Hexagonal BaFe2H6 from first principles

The starting structure is a calculated one, made by putting other elements into a structure from the Materials Project or the Crystallography Open Database and relaxing it with the learned potential PET-OMat.

How was it computed?
Our DFT code relaxed the cell in r2SCAN, with our DFT code's soft PAW datasets, plane waves to 500 eV, Gaussian smearing of 0.1 eV. That geometry also served for the hybrid HSE06 (our DFT code). A copy was also relaxed with PBEsol (our DFT code) and the machine-learned potential PET-OMat-S.

Computing times, on virtual CPUs of a shared AMD EPYC server
Method | k-points | One run
r2SCAN (our DFT code) | 8×8×6 | 44 s on 1 CPU
r2SCAN (GPAW) | 8×8×6 | not given
PBEsol (our DFT code) | 8×8×6 | 20 s on 1 CPU
r2SCAN+rVV10 (our DFT code) | 8×8×6 | 22 s on 1 CPU
HSE06 (our DFT code) | 8×8×6 | 38 s on 6 CPUs
HISS (our DFT code) | 4×4×3 | 44 s on 1 CPU
PET-OMat-S | n/a | under 1 s on 1 CPU
PBEsol+DMFT (w2dynamics) | 8×8×6 | not given
One run is the wall time to compute the 9-atom cell from scratch, at fixed geometry with those k-points, plus any analysis of its bands, orbitals and charges, which differs between methods. DMFT's k-points and times are for primitive cells, which can have fewer atoms, and one run covers its bands and all the iterations of its loop.

r2SCAN tends to overstate a metal's moments. HSE06 tends to make a metal's bands too wide and its moments too large, so a GGA is often nearer to measurement. The density of states is a broadened average over interpolated bands, and can be 20% or more from the value at the Fermi level itself. Bulk BaFe2H6 was computed with parallel spins. At its relaxed geometry under PBEsol, the lower of two antiparallel starts ends within 15 meV per magnetic atom, so the true order is left open.

Where are the atoms?
{"space_group": "P6/mmm (No. 191)", "abc_angstrom": [4.557, 4.557, 5.156], "angles": [90, 90, 120], "sites": [["H", "6i", 0, 0.5, 0.2904], ["Fe", "2d", 0.3333, 0.6667, 0.5], ["Ba", "1a", 0, 0, 0]]}

What is known of its stability?
At 0 K, PBEsol finds no imaginary vibration at the zone centre.

What does the calculation predict?
Property | r2SCAN | HSE06 | PBEsol | PET-OMat-S
Formation energy (eV/atom) | −0.262 | n/a | −0.265 | −0.212
Spin moment per atom (μB) | 0.57 | 0.61 | 0.53 | n/a
Volume per atom (Å³) | 10.30 | n/a | 9.79 | 10.33
Bulk modulus (GPa) | n/a | n/a | 67 | 48
Density of states at E_F (states/eV per atom) | 0.18 | 0.11 | 0.24 | n/a
Shear modulus (GPa) | n/a | n/a | 38 | 26

It has no band gap in r2SCAN, and the states at the Fermi level are mainly Fe d. It has none in HSE06 either. Dynamical mean-field theory (PBEsol+DMFT in w2dynamics; U = 6.6 eV and J = 0.82 eV on Fe d) describes the paramagnet at 600 K. Such results depend on U and J. The paramagnet is a bad metal, in which d electrons of Fe scatter too strongly to form quasiparticles, so it has no mass enhancement. It has unscreened d moments of up to 1.7 μB.